Relaxed structures: Fe6IrGa

One point defect at a time was put into Fe6IrGa: Fe vacancy (next to 4 Fe, 3 Ga and 1 Ir); Fe-on-Ga antisite; Ir vacancy. The perfect cell has 32 atoms. Its lattice was held, and the atoms relaxed.

Fe6IrGa (R-3m), spin-polarized, relaxed in r2SCAN+rVV10:
{"group": "R-3m", "cell": {"a": 4.114, "c": 20.251}, "sites": [["Fe", "6c", 0, 0, 0.1246], ["Fe", "6c", 0, 0, 0.2476], ["Fe", "6c", 0, 0, 0.3752], ["Ga", "3b", 0, 0, 0.5], ["Ir", "3a", 0, 0, 0]]}

A neutral Fe vacancy (next to 4 Fe, 3 Ga and 1 Ir) in Fe6IrGa (R-3m), 32-atom cell, spin-polarized, relaxed in r2SCAN:
{"group": "R3m", "cell": {"a": 8.257, "c": 20.335}, "sites": [["Fe", "3a", 0, 0, 0.244], ["Fe", "3a", 0, 0, 0.3767], ["Fe", "3a", 0, 0, 0.626], ["Fe", "3a", 0, 0, 0.7526], ["Fe", "3a", 0, 0, 0.8756], ["Fe", "9b", 0.001, 0.5005, 0.2483], ["Fe", "9b", 0.0071, 0.5036, 0.753], ["Fe", "9b", 0.1667, 0.3335, 0.7076], ["Fe", "9b", 0.1673, 0.3347, 0.9571], ["Fe", "9b", 0.1676, 0.3351, 0.4586], ["Fe", "9b", 0.1686, 0.3371, 0.2099], ["Ga", "3a", 0, 0, 0.5009], ["Ga", "9b", 0.1756, 0.3511, 0.8308], ["Ir", "3a", 0, 0, 0.001], ["Ir", "9b", 0.0016, 0.5008, 0.0006]]}

A neutral Fe vacancy (next to 4 Fe, 3 Ga and 1 Ir) in Fe6IrGa (R-3m), 32-atom cell, spin-polarized, relaxed in PBEsol:
{"group": "R3m", "cell": {"a": 8.135, "c": 19.85}, "sites": [["Fe", "3a", 0, 0, 0.2472], ["Fe", "3a", 0, 0, 0.3749], ["Fe", "3a", 0, 0, 0.6251], ["Fe", "3a", 0, 0, 0.7514], ["Fe", "3a", 0, 0, 0.8754], ["Fe", "9b", 0.0013, 0.5006, 0.7515], ["Fe", "9b", 0.1668, 0.3336, 0.5826], ["Fe", "9b", 0.1671, 0.3341, 0.9566], ["Fe", "9b", 0.1672, 0.3343, 0.7079], ["Fe", "9b", 0.1689, 0.3378, 0.4596], ["Fe", "9b", 0.1694, 0.3389, 0.2101], ["Ga", "3a", 0, 0, 0.4992], ["Ga", "9b", 0.1792, 0.3583, 0.8306], ["Ir", "3a", 0, 0, 0.0029], ["Ir", "9b", 0.1668, 0.3335, 0.3341]]}

A neutral Fe vacancy (next to 4 Fe, 3 Ga and 1 Ir) in Fe6IrGa (R-3m), 32-atom cell, spin-polarized, relaxed in r2SCAN+rVV10:
{"group": "R3m", "cell": {"a": 8.228, "c": 20.251}, "sites": [["Fe", "3a", 0, 0, 0.2441], ["Fe", "3a", 0, 0, 0.3767], ["Fe", "3a", 0, 0, 0.6259], ["Fe", "3a", 0, 0, 0.7526], ["Fe", "3a", 0, 0, 0.8756], ["Fe", "9b", 0.0009, 0.5004, 0.2484], ["Fe", "9b", 0.007, 0.5035, 0.753], ["Fe", "9b", 0.1667, 0.3335, 0.7077], ["Fe", "9b", 0.1673, 0.3346, 0.957], ["Fe", "9b", 0.1676, 0.3352, 0.4588], ["Fe", "9b", 0.1686, 0.3372, 0.2099], ["Ga", "3a", 0, 0, 0.5009], ["Ga", "9b", 0.1759, 0.3518, 0.8308], ["Ir", "3a", 0, 0, 0.0012], ["Ir", "9b", 0.0016, 0.5008, 0.0006]]}

A neutral Fe-on-Ga antisite in Fe6IrGa (R-3m), 32-atom cell, spin-polarized, relaxed in r2SCAN:
{"group": "R-3m", "cell": {"a": 8.257, "c": 20.335}, "sites": [["Fe", "3a", 0, 0, 0], ["Fe", "6c", 0, 0, 0.1226], ["Fe", "6c", 0, 0, 0.252], ["Fe", "6c", 0, 0, 0.3751], ["Fe", "18h", 0.0005, 0.5002, 0.8752], ["Fe", "18h", 0.0038, 0.5019, 0.2521], ["Fe", "18h", 0.0055, 0.5027, 0.6254], ["Ga", "9e", 0, 0.5, 0], ["Ir", "3b", 0, 0, 0.5], ["Ir", "9d", 0, 0.5, 0.5]]}

A neutral Fe-on-Ga antisite in Fe6IrGa (R-3m), 32-atom cell, spin-polarized, relaxed in PBEsol:
{"group": "R-3m", "cell": {"a": 8.135, "c": 19.85}, "sites": [["Fe", "3a", 0, 0, 0], ["Fe", "6c", 0, 0, 0.1224], ["Fe", "6c", 0, 0, 0.2513], ["Fe", "6c", 0, 0, 0.3749], ["Fe", "18h", 0.0006, 0.5003, 0.8752], ["Fe", "18h", 0.0019, 0.5009, 0.2509], ["Fe", "18h", 0.0065, 0.5033, 0.6259], ["Ga", "9e", 0, 0.5, 0], ["Ir", "3b", 0, 0, 0.5], ["Ir", "9d", 0, 0.5, 0.5]]}

A neutral Fe-on-Ga antisite in Fe6IrGa (R-3m), 32-atom cell, spin-polarized, relaxed in r2SCAN+rVV10:
{"group": "R-3m", "cell": {"a": 8.228, "c": 20.251}, "sites": [["Fe", "3b", 0, 0, 0.5], ["Fe", "6c", 0, 0, 0.125], ["Fe", "6c", 0, 0, 0.248], ["Fe", "6c", 0, 0, 0.3774], ["Fe", "18h", 0.0005, 0.5002, 0.3753], ["Fe", "18h", 0.0037, 0.5018, 0.752], ["Fe", "18h", 0.0054, 0.5027, 0.1255], ["Ga", "9d", 0, 0.5, 0.5], ["Ir", "3a", 0, 0, 0], ["Ir", "9e", 0, 0.5, 0]]}

A neutral Ir vacancy in Fe6IrGa (R-3m), 32-atom cell, spin-polarized, relaxed in r2SCAN:
{"group": "R-3m", "cell": {"a": 8.257, "c": 20.335}, "sites": [["Fe", "6c", 0, 0, 0.1188], ["Fe", "6c", 0, 0, 0.2468], ["Fe", "6c", 0, 0, 0.3739], ["Fe", "18h", 0.0022, 0.5011, 0.8759], ["Fe", "18h", 0.0032, 0.5016, 0.247], ["Fe", "18h", 0.0169, 0.5084, 0.6273], ["Ga", "3b", 0, 0, 0.5], ["Ga", "9d", 0, 0.5, 0.5], ["Ir", "9e", 0, 0.5, 0]]}

A neutral Ir vacancy in Fe6IrGa (R-3m), 32-atom cell, spin-polarized, relaxed in PBEsol:
{"group": "R-3m", "cell": {"a": 8.135, "c": 19.85}, "sites": [["Fe", "6c", 0, 0, 0.1149], ["Fe", "6c", 0, 0, 0.2481], ["Fe", "6c", 0, 0, 0.3741], ["Fe", "18h", 0.0028, 0.5014, 0.8756], ["Fe", "18h", 0.0064, 0.5032, 0.2477], ["Fe", "18h", 0.0202, 0.5101, 0.627], ["Ga", "3b", 0, 0, 0.5], ["Ga", "9d", 0, 0.5, 0.5], ["Ir", "9e", 0, 0.5, 0]]}

A neutral Ir vacancy in Fe6IrGa (R-3m), 32-atom cell, spin-polarized, relaxed in r2SCAN+rVV10:
{"group": "R-3m", "cell": {"a": 8.228, "c": 20.251}, "sites": [["Fe", "6c", 0, 0, 0.1185], ["Fe", "6c", 0, 0, 0.2469], ["Fe", "6c", 0, 0, 0.374], ["Fe", "18h", 0.0023, 0.5011, 0.8758], ["Fe", "18h", 0.0034, 0.5017, 0.247], ["Fe", "18h", 0.0173, 0.5087, 0.6273], ["Ga", "3b", 0, 0, 0.5], ["Ga", "9d", 0, 0.5, 0.5], ["Ir", "9e", 0, 0.5, 0]]}
